Relaxed structures: MoNi6Al

One point defect at a time was put into MoNi6Al: Mo-on-Al antisite; Mo vacancy. The perfect cell has 32 atoms. Its lattice was held, and the atoms relaxed.

MoNi6Al (P4/mmm), relaxed in PBEsol:
{"group": "P4/mmm", "cell": {"a": 3.55, "c": 7.101}, "sites": [["Al", "1b", 0, 0, 0.5], ["Mo", "1a", 0, 0, 0], ["Ni", "1c", 0.5, 0.5, 0], ["Ni", "1d", 0.5, 0.5, 0.5], ["Ni", "4i", 0, 0.5, 0.2495]]}

MoNi6Al (P4/mmm), relaxed in r2SCAN+SOC:
{"group": "P4/mmm", "cell": {"a": 3.559, "c": 7.116}, "sites": [["Al", "1b", 0, 0, 0.5], ["Mo", "1a", 0, 0, 0], ["Ni", "1c", 0.5, 0.5, 0], ["Ni", "1d", 0.5, 0.5, 0.5], ["Ni", "4i", 0, 0.5, 0.2502]]}

A neutral Mo-on-Al antisite in MoNi6Al (P4/mmm), 32-atom cell, relaxed in r2SCAN:
{"group": "I4/mmm", "cell": {"a": 7.119, "c": 14.23}, "sites": [["Al", "2b", 0, 0, 0.5], ["Al", "4c", 0, 0.5, 0], ["Mo", "2a", 0, 0, 0], ["Mo", "4d", 0, 0.5, 0.25], ["Mo", "4e", 0, 0, 0.2503], ["Ni", "8f", 0.25, 0.25, 0.25], ["Ni", "8h", 0.2493, 0.2493, 0], ["Ni", "16n", 0, 0.2497, 0.1247], ["Ni", "16n", 0, 0.2501, 0.375]]}

A neutral Mo-on-Al antisite in MoNi6Al (P4/mmm), 32-atom cell, relaxed in PBEsol:
{"group": "I4/mmm", "cell": {"a": 7.1, "c": 14.202}, "sites": [["Al", "2b", 0, 0, 0.5], ["Al", "4c", 0, 0.5, 0], ["Mo", "2a", 0, 0, 0], ["Mo", "4d", 0, 0.5, 0.25], ["Mo", "4e", 0, 0, 0.2503], ["Ni", "8f", 0.25, 0.25, 0.25], ["Ni", "8h", 0.2491, 0.2491, 0], ["Ni", "16n", 0, 0.2494, 0.1249], ["Ni", "16n", 0, 0.2502, 0.3747]]}

A neutral Mo-on-Al antisite in MoNi6Al (P4/mmm), 32-atom cell, relaxed in r2SCAN+SOC:
{"group": "I4/mmm", "cell": {"a": 7.118, "c": 14.233}, "sites": [["Al", "2b", 0, 0, 0.5], ["Al", "4c", 0, 0.5, 0], ["Mo", "2a", 0, 0, 0], ["Mo", "4d", 0, 0.5, 0.25], ["Mo", "4e", 0, 0, 0.2503], ["Ni", "8f", 0.25, 0.25, 0.25], ["Ni", "8h", 0.2493, 0.2493, 0], ["Ni", "16n", 0, 0.2497, 0.1247], ["Ni", "16n", 0, 0.2501, 0.375]]}

A neutral Mo vacancy in MoNi6Al (P4/mmm), 32-atom cell, relaxed in r2SCAN:
{"group": "I4/mmm", "cell": {"a": 7.119, "c": 14.23}, "sites": [["Al", "4d", 0, 0.5, 0.25], ["Al", "4e", 0, 0, 0.2491], ["Mo", "2b", 0, 0, 0.5], ["Mo", "4c", 0, 0.5, 0], ["Ni", "8f", 0.25, 0.25, 0.25], ["Ni", "8h", 0.2465, 0.2465, 0], ["Ni", "16n", 0, 0.2492, 0.1239], ["Ni", "16n", 0, 0.2499, 0.3755]]}

A neutral Mo vacancy in MoNi6Al (P4/mmm), 32-atom cell, relaxed in PBEsol:
{"group": "I4/mmm", "cell": {"a": 7.1, "c": 14.202}, "sites": [["Al", "4d", 0, 0.5, 0.25], ["Al", "4e", 0, 0, 0.249], ["Mo", "2b", 0, 0, 0.5], ["Mo", "4c", 0, 0.5, 0], ["Ni", "8f", 0.25, 0.25, 0.25], ["Ni", "8h", 0.2468, 0.2468, 0], ["Ni", "16n", 0, 0.2491, 0.1234], ["Ni", "16n", 0, 0.2499, 0.3757]]}

A neutral Mo vacancy in MoNi6Al (P4/mmm), 32-atom cell, relaxed in r2SCAN+SOC:
{"group": "I4/mmm", "cell": {"a": 7.118, "c": 14.233}, "sites": [["Al", "4d", 0, 0.5, 0.25], ["Al", "4e", 0, 0, 0.2491], ["Mo", "2b", 0, 0, 0.5], ["Mo", "4c", 0, 0.5, 0], ["Ni", "8f", 0.25, 0.25, 0.25], ["Ni", "8h", 0.2465, 0.2465, 0], ["Ni", "16n", 0, 0.2492, 0.1239], ["Ni", "16n", 0, 0.2499, 0.3755]]}
